Relaxed structures: NbMo3Se8

In NbMo3Se8, a fraction x of the Mo atoms was replaced by W. Every composition used one cell of 12 atoms with 3 of these sites, and the atoms and the lattice relaxed.

NbMo3Se8 (Pmm2), relaxed in LDA (SIESTA):
{"group": "Pmm2", "cell": {"a": 3.312, "b": 12.551, "c": 5.739}, "sites": [["Mo", "1b", 0, 0.5, 0.1671], ["Mo", "1c", 0.5, 0, 0.3358], ["Mo", "1d", 0.5, 0.5, 0.667], ["Nb", "1a", 0, 0, 0.8295], ["Se", "2g", 0, 0.133, 0.1696], ["Se", "2g", 0, 0.3674, 0.8337], ["Se", "2h", 0.5, 0.1358, 0.6632], ["Se", "2h", 0.5, 0.3674, 0.3338]]}

NbMo2WSe8 (Pmm2), relaxed in r2SCAN+D3(BJ) (VASP):
{"group": "Pmm2", "cell": {"a": 3.344, "b": 12.876, "c": 5.793}, "sites": [["Mo", "1c", 0.5, 0, 0.3375], ["Mo", "1d", 0.5, 0.5, 0.6683], ["Nb", "1a", 0, 0, 0.827], ["Se", "2g", 0, 0.1276, 0.1698], ["Se", "2g", 0, 0.3721, 0.8343], ["Se", "2h", 0.5, 0.1314, 0.6629], ["Se", "2h", 0.5, 0.3724, 0.3336], ["W", "1b", 0, 0.5, 0.1661]]}

NbMo2WSe8 (Pmm2), relaxed in PBE+D3(BJ) (VASP):
{"group": "Pmm2", "cell": {"a": 3.317, "b": 12.597, "c": 5.749}, "sites": [["Mo", "1c", 0.5, 0, 0.3362], ["Mo", "1d", 0.5, 0.5, 0.6676], ["Nb", "1a", 0, 0, 0.8297], ["Se", "2g", 0, 0.1324, 0.1703], ["Se", "2g", 0, 0.3677, 0.8332], ["Se", "2h", 0.5, 0.1354, 0.6632], ["Se", "2h", 0.5, 0.3679, 0.3337], ["W", "1b", 0, 0.5, 0.1657]]}

NbMo2WSe8 (Pmm2), relaxed in LDA (SIESTA):
{"group": "Pmm2", "cell": {"a": 3.311, "b": 12.564, "c": 5.739}, "sites": [["Mo", "1c", 0.5, 0, 0.3359], ["Mo", "1d", 0.5, 0.5, 0.6679], ["Nb", "1a", 0, 0, 0.8296], ["Se", "2g", 0, 0.1329, 0.1697], ["Se", "2g", 0, 0.3671, 0.8334], ["Se", "2h", 0.5, 0.1357, 0.6633], ["Se", "2h", 0.5, 0.3673, 0.3339], ["W", "1b", 0, 0.5, 0.1659]]}

NbMoW2Se8 (Pmm2), relaxed in r2SCAN+D3(BJ) (VASP):
{"group": "Pmm2", "cell": {"a": 3.342, "b": 12.922, "c": 5.787}, "sites": [["Mo", "1b", 0, 0.5, 0.168], ["Nb", "1a", 0, 0, 0.8228], ["Se", "2g", 0, 0.1265, 0.1699], ["Se", "2g", 0, 0.3728, 0.8331], ["Se", "2h", 0.5, 0.1325, 0.6634], ["Se", "2h", 0.5, 0.3725, 0.3337], ["W", "1c", 0.5, 0, 0.3435], ["W", "1d", 0.5, 0.5, 0.6654]]}

NbMoW2Se8 (Pmm2), relaxed in LDA (SIESTA):
{"group": "Pmm2", "cell": {"a": 3.311, "b": 12.584, "c": 5.735}, "sites": [["Mo", "1b", 0, 0.5, 0.1682], ["Nb", "1a", 0, 0, 0.8251], ["Se", "2g", 0, 0.1321, 0.169], ["Se", "2g", 0, 0.3675, 0.8339], ["Se", "2h", 0.5, 0.137, 0.6637], ["Se", "2h", 0.5, 0.3672, 0.3335], ["W", "1c", 0.5, 0, 0.3407], ["W", "1d", 0.5, 0.5, 0.6657]]}

NbW3Se8 (Pmm2), relaxed in r2SCAN+D3(BJ) (VASP):
{"group": "Pmm2", "cell": {"a": 3.34, "b": 12.94, "c": 5.784}, "sites": [["Nb", "1a", 0, 0, 0.823], ["Se", "2g", 0, 0.1264, 0.1699], ["Se", "2g", 0, 0.3725, 0.8333], ["Se", "2h", 0.5, 0.1323, 0.6636], ["Se", "2h", 0.5, 0.3724, 0.3333], ["W", "1b", 0, 0.5, 0.1668], ["W", "1c", 0.5, 0, 0.3435], ["W", "1d", 0.5, 0.5, 0.6666]]}

NbW3Se8 (Pmm2), relaxed in LDA (SIESTA):
{"group": "Pmm2", "cell": {"a": 3.31, "b": 12.587, "c": 5.733}, "sites": [["Nb", "1a", 0, 0, 0.8253], ["Se", "2g", 0, 0.1321, 0.1692], ["Se", "2g", 0, 0.367, 0.8335], ["Se", "2h", 0.5, 0.1369, 0.6639], ["Se", "2h", 0.5, 0.3668, 0.3335], ["W", "1b", 0, 0.5, 0.167], ["W", "1c", 0.5, 0, 0.3408], ["W", "1d", 0.5, 0.5, 0.6667]]}
